Relaxed structures: RhNi2Al3

In RhNi2Al3, every Ni atom was replaced by Cu, Ru or Ir. Each began in the structure of RhNi2Al3, and the atoms and the lattice relaxed within its symmetry.

RhNi2Al3 (P4/mmm), relaxed in LDA (VASP):
{"group": "P4/mmm", "cell": {"a": 2.879, "c": 8.654}, "sites": [["Al", "1d", 0.5, 0.5, 0.5], ["Al", "2h", 0.5, 0.5, 0.1772], ["Ni", "2g", 0, 0, 0.3382], ["Rh", "1a", 0, 0, 0]]}

RhNi2Al3 (P4/mmm), relaxed in r2SCAN-L (VASP):
{"group": "P4/mmm", "cell": {"a": 2.912, "c": 8.739}, "sites": [["Al", "1d", 0.5, 0.5, 0.5], ["Al", "2h", 0.5, 0.5, 0.1775], ["Ni", "2g", 0, 0, 0.3385], ["Rh", "1a", 0, 0, 0]]}

RhNi2Al3 (P4/mmm), relaxed in vdW-DF-C09 (SIESTA):
{"group": "P4/mmm", "cell": {"a": 2.916, "c": 8.771}, "sites": [["Al", "1d", 0.5, 0.5, 0.5], ["Al", "2h", 0.5, 0.5, 0.1767], ["Ni", "2g", 0, 0, 0.338], ["Rh", "1a", 0, 0, 0]]}

RhCu2Al3 (P4/mmm), relaxed in LDA (VASP):
{"group": "P4/mmm", "cell": {"a": 2.989, "c": 8.539}, "sites": [["Al", "1d", 0.5, 0.5, 0.5], ["Al", "2h", 0.5, 0.5, 0.1674], ["Cu", "2g", 0, 0, 0.3347], ["Rh", "1a", 0, 0, 0]]}

RhCu2Al3 (P4/mmm), relaxed in r2SCAN-L (VASP):
{"group": "P4/mmm", "cell": {"a": 3.026, "c": 8.617}, "sites": [["Al", "1d", 0.5, 0.5, 0.5], ["Al", "2h", 0.5, 0.5, 0.1671], ["Cu", "2g", 0, 0, 0.3347], ["Rh", "1a", 0, 0, 0]]}

RhCu2Al3 (P4/mmm), relaxed in vdW-DF-C09 (SIESTA):
{"group": "P4/mmm", "cell": {"a": 3.027, "c": 8.662}, "sites": [["Al", "1d", 0.5, 0.5, 0.5], ["Al", "2h", 0.5, 0.5, 0.167], ["Cu", "2g", 0, 0, 0.335], ["Rh", "1a", 0, 0, 0]]}

RhRu2Al3 (P4/mmm), relaxed in LDA (VASP):
{"group": "P4/mmm", "cell": {"a": 2.955, "c": 8.895}, "sites": [["Al", "1d", 0.5, 0.5, 0.5], ["Al", "2h", 0.5, 0.5, 0.1699], ["Rh", "1a", 0, 0, 0], ["Ru", "2g", 0, 0, 0.3331]]}

RhRu2Al3 (P4/mmm), relaxed in r2SCAN-L (VASP):
{"group": "P4/mmm", "cell": {"a": 2.987, "c": 8.989}, "sites": [["Al", "1d", 0.5, 0.5, 0.5], ["Al", "2h", 0.5, 0.5, 0.1707], ["Rh", "1a", 0, 0, 0], ["Ru", "2g", 0, 0, 0.3331]]}

RhRu2Al3 (P4/mmm), relaxed in vdW-DF-C09 (SIESTA):
{"group": "P4/mmm", "cell": {"a": 2.988, "c": 8.988}, "sites": [["Al", "1d", 0.5, 0.5, 0.5], ["Al", "2h", 0.5, 0.5, 0.1701], ["Rh", "1a", 0, 0, 0], ["Ru", "2g", 0, 0, 0.3331]]}

RhIr2Al3 (P4/mmm), relaxed in LDA (VASP):
{"group": "P4/mmm", "cell": {"a": 2.971, "c": 8.905}, "sites": [["Al", "1d", 0.5, 0.5, 0.5], ["Al", "2h", 0.5, 0.5, 0.1637], ["Ir", "2g", 0, 0, 0.3322], ["Rh", "1a", 0, 0, 0]]}

RhIr2Al3 (P4/mmm), relaxed in r2SCAN-L (VASP):
{"group": "P4/mmm", "cell": {"a": 2.999, "c": 8.995}, "sites": [["Al", "1d", 0.5, 0.5, 0.5], ["Al", "2h", 0.5, 0.5, 0.1641], ["Ir", "2g", 0, 0, 0.3324], ["Rh", "1a", 0, 0, 0]]}

RhIr2Al3 (P4/mmm), relaxed in vdW-DF-C09 (SIESTA):
{"group": "P4/mmm", "cell": {"a": 2.999, "c": 9.001}, "sites": [["Al", "1d", 0.5, 0.5, 0.5], ["Al", "2h", 0.5, 0.5, 0.1639], ["Ir", "2g", 0, 0, 0.3325], ["Rh", "1a", 0, 0, 0]]}

RhIr2Al3 (P4/mmm), held on the lattice of RhNi2Al3, relaxed in r2SCAN (our DFT code):
{"group": "P4/mmm", "cell": {"a": 2.904, "c": 8.725}, "sites": [["Al", "1d", 0.5, 0.5, 0.5], ["Al", "2h", 0.5, 0.5, 0.1634], ["Ir", "2g", 0, 0, 0.3321], ["Rh", "1a", 0, 0, 0]]}

RhIr2Al3 (P4/mmm), held on the lattice of RhNi2Al3, relaxed in PBEsol (our DFT code):
{"group": "P4/mmm", "cell": {"a": 2.9, "c": 8.722}, "sites": [["Al", "1d", 0.5, 0.5, 0.5], ["Al", "2h", 0.5, 0.5, 0.1632], ["Ir", "2g", 0, 0, 0.3321], ["Rh", "1a", 0, 0, 0]]}

RhIr2Al3 (P4/mmm), held on the lattice of RhNi2Al3, relaxed in LDA (VASP):
{"group": "P4/mmm", "cell": {"a": 2.879, "c": 8.655}, "sites": [["Al", "1d", 0.5, 0.5, 0.5], ["Al", "2h", 0.5, 0.5, 0.1629], ["Ir", "2g", 0, 0, 0.3319], ["Rh", "1a", 0, 0, 0]]}

RhIr2Al3 (P4/mmm), held on the lattice of RhNi2Al3, relaxed in r2SCAN-L (VASP):
{"group": "P4/mmm", "cell": {"a": 2.912, "c": 8.74}, "sites": [["Al", "1d", 0.5, 0.5, 0.5], ["Al", "2h", 0.5, 0.5, 0.1633], ["Ir", "2g", 0, 0, 0.332], ["Rh", "1a", 0, 0, 0]]}

RhIr2Al3 (P4/mmm), held on the lattice of RhNi2Al3, relaxed in vdW-DF-C09 (SIESTA):
{"group": "P4/mmm", "cell": {"a": 2.916, "c": 8.77}, "sites": [["Al", "1d", 0.5, 0.5, 0.5], ["Al", "2h", 0.5, 0.5, 0.1632], ["Ir", "2g", 0, 0, 0.3322], ["Rh", "1a", 0, 0, 0]]}
